Relaxed structures: ScInAlN3

In ScInAlN3, every In atom was replaced by Ga or Y. Each began in the structure of ScInAlN3, and the atoms and the lattice relaxed within its symmetry.

ScInAlN3 (P3m1), relaxed in r2SCAN+rVV10 (VASP):
{"group": "P3m1", "cell": {"a": 3.124, "c": 7.631}, "sites": [["Al", "1a", 0, 0, 0.9964], ["In", "1b", "1/3", "2/3", 0.3282], ["N", "1a", 0, 0, 0.5094], ["N", "1b", "1/3", "2/3", 0.8488], ["N", "1c", "2/3", "1/3", 0.1396], ["Sc", "1c", "2/3", "1/3", 0.6776]]}

ScGaAlN3 (P3m1), relaxed in r2SCAN+rVV10 (VASP):
{"group": "P3m1", "cell": {"a": 3.022, "c": 7.333}, "sites": [["Al", "1a", 0, 0, 0.0047], ["Ga", "1b", "1/3", "2/3", 0.3282], ["N", "1a", 0, 0, 0.4889], ["N", "1b", "1/3", "2/3", 0.8506], ["N", "1c", "2/3", "1/3", 0.1584], ["Sc", "1c", "2/3", "1/3", 0.6693]]}

ScYAlN3 (P3m1), relaxed in r2SCAN+rVV10 (VASP):
{"group": "P3m1", "cell": {"a": 3.188, "c": 7.745}, "sites": [["Al", "1a", 0, 0, 0.9937], ["N", "1a", 0, 0, 0.5137], ["N", "1b", "1/3", "2/3", 0.8487], ["N", "1c", "2/3", "1/3", 0.1362], ["Sc", "1c", "2/3", "1/3", 0.6827], ["Y", "1b", "1/3", "2/3", 0.325]]}

ScGaAlN3 (P3m1), held on the lattice of ScInAlN3, relaxed in PBEsol (VASP):
{"group": "P3m1", "cell": {"a": 3.122, "c": 7.611}, "sites": [["Al", "1a", 0, 0, 0.0041], ["Ga", "1b", "1/3", "2/3", 0.3306], ["N", "1a", 0, 0, 0.4912], ["N", "1b", "1/3", "2/3", 0.847], ["N", "1c", "2/3", "1/3", 0.1575], ["Sc", "1c", "2/3", "1/3", 0.6697]]}

ScGaAlN3 (P3m1), held on the lattice of ScInAlN3, relaxed in r2SCAN+rVV10 (VASP):
{"group": "P3m1", "cell": {"a": 3.124, "c": 7.631}, "sites": [["Al", "1a", 0, 0, 0.0048], ["Ga", "1b", "1/3", "2/3", 0.3296], ["N", "1a", 0, 0, 0.4897], ["N", "1b", "1/3", "2/3", 0.8485], ["N", "1c", "2/3", "1/3", 0.1575], ["Sc", "1c", "2/3", "1/3", 0.6698]]}
